Relaxed structures: Ti2MoSb

In Ti2MoSb, one Ti atom in 16 was replaced by Zr, Ag or Ta. All runs used one cell of 32 atoms, in which the atoms and the lattice relaxed.

Ti2MoSb (P4/mmm), relaxed in PBEsol (our DFT code):
{"group": "P4/mmm", "cell": {"a": 3.405, "c": 5.797}, "sites": [["Mo", "1c", 0.5, 0.5, 0], ["Sb", "1d", 0.5, 0.5, 0.5], ["Ti", "2g", 0, 0, 0.2361]]}

Ti2MoSb (P4/mmm), relaxed in OFR2 (VASP):
{"group": "P4/mmm", "cell": {"a": 3.424, "c": 5.801}, "sites": [["Mo", "1c", 0.5, 0.5, 0], ["Sb", "1d", 0.5, 0.5, 0.5], ["Ti", "2g", 0, 0, 0.2368]]}

Ti2MoSb (P4/mmm), relaxed in r2SCAN+D3(BJ)-ATM+SOC (our DFT code):
{"group": "P4/mmm", "cell": {"a": 3.428, "c": 5.809}, "sites": [["Mo", "1c", 0.5, 0.5, 0], ["Sb", "1d", 0.5, 0.5, 0.5], ["Ti", "2g", 0, 0, 0.237]]}

Ti2MoSb (P4/mmm), relaxed in HSE06 (our DFT code):
{"group": "P4/mmm", "cell": {"a": 3.435, "c": 5.773}, "sites": [["Mo", "1c", 0.5, 0.5, 0], ["Sb", "1d", 0.5, 0.5, 0.5], ["Ti", "2g", 0, 0, 0.2369]]}

Zr substituting for Ti in Ti2MoSb (P4/mmm), 1 in 16, relaxed in r2SCAN (our DFT code):
{"group": "I4mm", "cell": {"a": 9.778, "c": 11.692}, "sites": [["Mo", "8d", 0, 0.2499, 0.5006], ["Mo", "8d", 0, 0.2545, 0.9984], ["Sb", "8d", 0, 0.2492, 0.7496], ["Sb", "8d", 0, 0.2549, 0.2518], ["Ti", "2a", 0, 0, 0.3825], ["Ti", "2a", 0, 0, 0.6188], ["Ti", "2a", 0, 0, 0.878], ["Ti", "4b", 0, 0.5, 0.118], ["Ti", "4b", 0, 0.5, 0.3823], ["Ti", "8c", 0.2496, 0.2496, 0.618], ["Ti", "8c", 0.2499, 0.2499, 0.3816], ["Zr", "2a", 0, 0, 0.1197]]}

Zr substituting for Ti in Ti2MoSb (P4/mmm), 1 in 16, relaxed in PBEsol (our DFT code):
{"group": "I4mm", "cell": {"a": 9.67, "c": 11.632}, "sites": [["Mo", "8d", 0, 0.2497, 0.5006], ["Mo", "8d", 0, 0.2546, 0.9985], ["Sb", "8d", 0, 0.2493, 0.7496], ["Sb", "8d", 0, 0.255, 0.2518], ["Ti", "2a", 0, 0, 0.3821], ["Ti", "2a", 0, 0, 0.6184], ["Ti", "2a", 0, 0, 0.8786], ["Ti", "4b", 0, 0.5, 0.1177], ["Ti", "4b", 0, 0.5, 0.3827], ["Ti", "8c", 0.2497, 0.2497, 0.6177], ["Ti", "8c", 0.2499, 0.2499, 0.3819], ["Zr", "2a", 0, 0, 0.1197]]}

Zr substituting for Ti in Ti2MoSb (P4/mmm), 1 in 16, relaxed in OFR2 (VASP):
{"group": "I4mm", "cell": {"a": 9.724, "c": 11.644}, "sites": [["Mo", "8d", 0, 0.2498, 0.5006], ["Mo", "8d", 0, 0.2546, 0.9984], ["Sb", "8d", 0, 0.2492, 0.7496], ["Sb", "8d", 0, 0.2549, 0.2518], ["Ti", "2a", 0, 0, 0.3823], ["Ti", "2a", 0, 0, 0.6188], ["Ti", "2a", 0, 0, 0.8782], ["Ti", "4b", 0, 0.5, 0.1181], ["Ti", "4b", 0, 0.5, 0.3822], ["Ti", "8c", 0.2496, 0.2496, 0.6181], ["Ti", "8c", 0.2499, 0.2499, 0.3816], ["Zr", "2a", 0, 0, 0.1198]]}

Zr substituting for Ti in Ti2MoSb (P4/mmm), 1 in 16, relaxed in r2SCAN+D3(BJ)-ATM+SOC (our DFT code):
{"group": "I4mm", "cell": {"a": 9.735, "c": 11.66}, "sites": [["Mo", "8d", 0, 0.2498, 0.5006], ["Mo", "8d", 0, 0.2545, 0.9985], ["Sb", "8d", 0, 0.2493, 0.7496], ["Sb", "8d", 0, 0.2549, 0.2518], ["Ti", "2a", 0, 0, 0.3822], ["Ti", "2a", 0, 0, 0.6189], ["Ti", "2a", 0, 0, 0.878], ["Ti", "4b", 0, 0.5, 0.1181], ["Ti", "4b", 0, 0.5, 0.3822], ["Ti", "8c", 0.2496, 0.2496, 0.6181], ["Ti", "8c", 0.2499, 0.2499, 0.3815], ["Zr", "2a", 0, 0, 0.1198]]}

Zr substituting for Ti in Ti2MoSb (P4/mmm), 1 in 16, relaxed in HSE06 (our DFT code):
{"group": "I4mm", "cell": {"a": 9.756, "c": 11.588}, "sites": [["Mo", "8d", 0, 0.2501, 0.5007], ["Mo", "8d", 0, 0.2542, 0.9984], ["Sb", "8d", 0, 0.2492, 0.7496], ["Sb", "8d", 0, 0.2548, 0.2517], ["Ti", "2a", 0, 0, 0.3834], ["Ti", "2a", 0, 0, 0.619], ["Ti", "2a", 0, 0, 0.8775], ["Ti", "4b", 0, 0.5, 0.118], ["Ti", "4b", 0, 0.5, 0.3821], ["Ti", "8c", 0.2496, 0.2496, 0.618], ["Ti", "8c", 0.2499, 0.2499, 0.3816], ["Zr", "2a", 0, 0, 0.12]]}

Ag substituting for Ti in Ti2MoSb (P4/mmm), 1 in 16, relaxed in r2SCAN (our DFT code):
{"group": "I4mm", "cell": {"a": 9.753, "c": 11.685}, "sites": [["Ag", "2a", 0, 0, 0.1189], ["Mo", "8d", 0, 0.2494, 0.5007], ["Mo", "8d", 0, 0.2551, 0.9974], ["Sb", "8d", 0, 0.2489, 0.75], ["Sb", "8d", 0, 0.2548, 0.251], ["Ti", "2a", 0, 0, 0.3865], ["Ti", "2a", 0, 0, 0.6191], ["Ti", "2a", 0, 0, 0.8838], ["Ti", "4b", 0, 0.5, 0.1166], ["Ti", "4b", 0, 0.5, 0.3805], ["Ti", "8c", 0.249, 0.249, 0.118], ["Ti", "8c", 0.2494, 0.2494, 0.3822]]}

Ag substituting for Ti in Ti2MoSb (P4/mmm), 1 in 16, relaxed in PBEsol (our DFT code):
{"group": "I4mm", "cell": {"a": 9.647, "c": 11.622}, "sites": [["Ag", "2a", 0, 0, 0.1196], ["Mo", "8d", 0, 0.2497, 0.5007], ["Mo", "8d", 0, 0.255, 0.9975], ["Sb", "8d", 0, 0.2491, 0.75], ["Sb", "8d", 0, 0.254, 0.2509], ["Ti", "2a", 0, 0, 0.3867], ["Ti", "2a", 0, 0, 0.6186], ["Ti", "2a", 0, 0, 0.8845], ["Ti", "4b", 0, 0.5, 0.1164], ["Ti", "4b", 0, 0.5, 0.3806], ["Ti", "8c", 0.2491, 0.2491, 0.1176], ["Ti", "8c", 0.2494, 0.2494, 0.3825]]}

Ag substituting for Ti in Ti2MoSb (P4/mmm), 1 in 16, relaxed in OFR2 (VASP):
{"group": "I4mm", "cell": {"a": 9.699, "c": 11.632}, "sites": [["Ag", "2a", 0, 0, 0.119], ["Mo", "8d", 0, 0.2495, 0.5007], ["Mo", "8d", 0, 0.255, 0.9975], ["Sb", "8d", 0, 0.249, 0.75], ["Sb", "8d", 0, 0.2543, 0.2509], ["Ti", "2a", 0, 0, 0.3864], ["Ti", "2a", 0, 0, 0.6191], ["Ti", "2a", 0, 0, 0.884], ["Ti", "4b", 0, 0.5, 0.1167], ["Ti", "4b", 0, 0.5, 0.3804], ["Ti", "8c", 0.249, 0.249, 0.1181], ["Ti", "8c", 0.2494, 0.2494, 0.3821]]}

Ag substituting for Ti in Ti2MoSb (P4/mmm), 1 in 16, relaxed in r2SCAN+D3(BJ)-ATM+SOC (our DFT code):
{"group": "I4mm", "cell": {"a": 9.711, "c": 11.65}, "sites": [["Ag", "2a", 0, 0, 0.1192], ["Mo", "8d", 0, 0.2494, 0.5007], ["Mo", "8d", 0, 0.2549, 0.9975], ["Sb", "8d", 0, 0.249, 0.75], ["Sb", "8d", 0, 0.2546, 0.2509], ["Ti", "2a", 0, 0, 0.3861], ["Ti", "2a", 0, 0, 0.6191], ["Ti", "2a", 0, 0, 0.8839], ["Ti", "4b", 0, 0.5, 0.1167], ["Ti", "4b", 0, 0.5, 0.3805], ["Ti", "8c", 0.249, 0.249, 0.1182], ["Ti", "8c", 0.2494, 0.2494, 0.3821]]}

Ag substituting for Ti in Ti2MoSb (P4/mmm), 1 in 16, relaxed in HSE06 (our DFT code):
{"group": "I4mm", "cell": {"a": 9.735, "c": 11.576}, "sites": [["Ag", "2a", 0, 0, 0.1212], ["Mo", "8d", 0, 0.25, 0.5006], ["Mo", "8d", 0, 0.2547, 0.997], ["Sb", "8d", 0, 0.2487, 0.7497], ["Sb", "8d", 0, 0.2553, 0.2508], ["Ti", "2a", 0, 0, 0.3895], ["Ti", "2a", 0, 0, 0.6188], ["Ti", "2a", 0, 0, 0.8837], ["Ti", "4b", 0, 0.5, 0.1159], ["Ti", "4b", 0, 0.5, 0.3807], ["Ti", "8c", 0.2488, 0.2488, 0.1181], ["Ti", "8c", 0.2495, 0.2495, 0.3822]]}

Ta substituting for Ti in Ti2MoSb (P4/mmm), 1 in 16, relaxed in r2SCAN (our DFT code):
{"group": "I4mm", "cell": {"a": 9.754, "c": 11.653}, "sites": [["Mo", "8d", 0, 0.2499, 0.5], ["Mo", "8d", 0, 0.2504, 0], ["Sb", "8d", 0, 0.2497, 0.75], ["Sb", "8d", 0, 0.2518, 0.2507], ["Ta", "2a", 0, 0, 0.1166], ["Ti", "2a", 0, 0, 0.3791], ["Ti", "2a", 0, 0, 0.6181], ["Ti", "2a", 0, 0, 0.8797], ["Ti", "4b", 0, 0.5, 0.1188], ["Ti", "4b", 0, 0.5, 0.3826], ["Ti", "8c", 0.2498, 0.2498, 0.3815], ["Ti", "8c", 0.25, 0.25, 0.6188]]}

Ta substituting for Ti in Ti2MoSb (P4/mmm), 1 in 16, relaxed in PBEsol (our DFT code):
{"group": "I4mm", "cell": {"a": 9.649, "c": 11.597}, "sites": [["Mo", "8d", 0, 0.2499, 0.5], ["Mo", "8d", 0, 0.2509, 0.9999], ["Sb", "8d", 0, 0.2497, 0.7499], ["Sb", "8d", 0, 0.252, 0.2508], ["Ta", "2a", 0, 0, 0.1163], ["Ti", "2a", 0, 0, 0.3796], ["Ti", "2a", 0, 0, 0.6177], ["Ti", "2a", 0, 0, 0.88], ["Ti", "4b", 0, 0.5, 0.1185], ["Ti", "4b", 0, 0.5, 0.383], ["Ti", "8c", 0.2498, 0.2498, 0.3818], ["Ti", "8c", 0.25, 0.25, 0.1184]]}

Ta substituting for Ti in Ti2MoSb (P4/mmm), 1 in 16, relaxed in OFR2 (VASP):
{"group": "I4mm", "cell": {"a": 9.7, "c": 11.607}, "sites": [["Mo", "8d", 0, 0.2499, 0.5], ["Mo", "8d", 0, 0.2506, 0], ["Sb", "8d", 0, 0.2497, 0.75], ["Sb", "8d", 0, 0.2518, 0.2507], ["Ta", "2a", 0, 0, 0.1165], ["Ti", "2a", 0, 0, 0.3792], ["Ti", "2a", 0, 0, 0.6181], ["Ti", "2a", 0, 0, 0.8797], ["Ti", "4b", 0, 0.5, 0.1188], ["Ti", "4b", 0, 0.5, 0.3827], ["Ti", "8c", 0.2498, 0.2498, 0.3815], ["Ti", "8c", 0.25, 0.25, 0.6188]]}

Ta substituting for Ti in Ti2MoSb (P4/mmm), 1 in 16, relaxed in r2SCAN+D3(BJ)-ATM+SOC (our DFT code):
{"group": "I4mm", "cell": {"a": 9.711, "c": 11.621}, "sites": [["Mo", "8d", 0, 0.2499, 0.5], ["Mo", "8d", 0, 0.2505, 0], ["Sb", "8d", 0, 0.2498, 0.75], ["Sb", "8d", 0, 0.2518, 0.2507], ["Ta", "2a", 0, 0, 0.117], ["Ti", "2a", 0, 0, 0.3791], ["Ti", "2a", 0, 0, 0.6182], ["Ti", "2a", 0, 0, 0.8796], ["Ti", "4b", 0, 0.5, 0.1188], ["Ti", "4b", 0, 0.5, 0.3825], ["Ti", "8c", 0.2498, 0.2498, 0.3814], ["Ti", "8c", 0.25, 0.25, 0.6189]]}

Ta substituting for Ti in Ti2MoSb (P4/mmm), 1 in 16, relaxed in HSE06 (our DFT code):
{"group": "I4mm", "cell": {"a": 9.731, "c": 11.552}, "sites": [["Mo", "8d", 0, 0.2499, 0.4999], ["Mo", "8d", 0, 0.2503, 0], ["Sb", "8d", 0, 0.2498, 0.75], ["Sb", "8d", 0, 0.2518, 0.2507], ["Ta", "2a", 0, 0, 0.1172], ["Ti", "2a", 0, 0, 0.3794], ["Ti", "2a", 0, 0, 0.6184], ["Ti", "2a", 0, 0, 0.8789], ["Ti", "4b", 0, 0.5, 0.1188], ["Ti", "4b", 0, 0.5, 0.3826], ["Ti", "8c", 0.2498, 0.2498, 0.3814], ["Ti", "8c", 0.2499, 0.2499, 0.6189]]}
